Crystal record: Pb2CeWS6 (P4/mmm)

Pb2CeWS6 was derived from Ba2CeMoO6 (P4/mmm; itself made from BaCeO3 by substitution) by replacing O by S, then replacing Mo by W, then replacing Ba by Pb.

How was it computed?
Structure relaxed by PBEsol in the program VASP. Also run on that structure: r2SCAN (VASP) and all-electron LDA (FLEUR). Relaxed separately: the machine-learned potential SevenNet-0.

Computing times, on virtual CPUs of a shared server
Method | k-points | One run
PBEsol (VASP) | 7×7×3 | not given
LDA (FLEUR) | 7×7×3 | 31 min on 8 CPUs
r2SCAN (VASP) | 7×7×3 | not given
SevenNet-0 | n/a | under 1 s on 1 CPU
One run is the wall time to compute the 10-atom cell from scratch, at fixed geometry with those k-points, plus any analysis of its bands, orbitals and charges, which differs between methods.

A machine-learned potential finds that this structure, once disturbed, distorts and gains at least 250 meV per atom. The density of states is a broadened average over interpolated bands, and can be 20% or more from the value at the Fermi level itself. The formation energy's elemental references include the S8 molecule. The spins were started parallel, and another order may lie lower.

What does the calculation predict?
Formation energy (eV/atom): PBEsol gives −0.474, SevenNet-0 gives −0.570
Spin moment per atom (μB): PBEsol gives 0.07, r2SCAN gives 0.03, LDA gives 0.00
Volume per atom (Å³): PBEsol gives 25.02, SevenNet-0 gives 26.20
Density of states at E_F (states/eV per atom): PBEsol gives 0.73, r2SCAN gives 0.64, LDA gives 0.79

It has no band gap in PBEsol. In GPAW, PBEsol converged to another spin state. With 9×9×4 k-points in place of 7×7×3, PBEsol converged to another spin state.

What is known of its stability?
At 0 K, SevenNet-0 finds it unstable, with imaginary vibration at the zone centre (down to 103i cm⁻¹).

Where are the atoms?
The crystal is tetragonal (P4/mmm). Its primitive cell in fractional coordinates:
a, b, c = 5.018, 5.018, 9.938 Å; α, β, γ = 90°, 90°, 90°
S 0.5 0 0
S 0 0.5 0
S 0 0 0.2282
S 0.5 0 0.5
S 0 0.5 0.5
S 0 0 0.7718
W 0 0 0
Pb 0.5 0.5 0.1879
Pb 0.5 0.5 0.8121
Ce 0 0 0.5